Relaxed structures: MoVPt2Se8

In MoVPt2Se8, a fraction x of the Pt atoms was replaced by W. Every composition used one cell of 12 atoms with 2 of these sites, and the atoms and the lattice relaxed.

MoVPtWSe8 (P2), unstable to distortion according to a learned potential, relaxed in rev-vdW-DF2 (VASP):
{"group": "P2", "cell": {"a": 5.941, "b": 6.936, "c": 6.133, "beta": 90.36}, "sites": [["Mo", "1a", 0, 0.449, 0], ["Pt", "1c", 0.5, 0.7303, 0], ["Se", "2e", 0.1485, 0.7507, 0.7708], ["Se", "2e", 0.1836, 0.2496, 0.7108], ["Se", "2e", 0.329, 0.4951, 0.2664], ["Se", "2e", 0.3443, 0.9968, 0.2327], ["V", "1c", 0.5, 0.2821, 0], ["W", "1a", 0, 0.054, 0]]}

MoVW2Se8 (P2), relaxed in rev-vdW-DF2 (VASP):
{"group": "P2", "cell": {"a": 5.801, "b": 6.81, "c": 6.417, "beta": 92.4}, "sites": [["Mo", "1a", 0, 0.468, 0], ["Se", "2e", 0.1515, 0.7607, 0.7701], ["Se", "2e", 0.1758, 0.2559, 0.7231], ["Se", "2e", 0.3346, 0.4889, 0.2776], ["Se", "2e", 0.3503, 0.9936, 0.2248], ["V", "1c", 0.5, 0.2842, 0], ["W", "1a", 0, 0.063, 0], ["W", "1c", 0.5, 0.6867, 0]]}
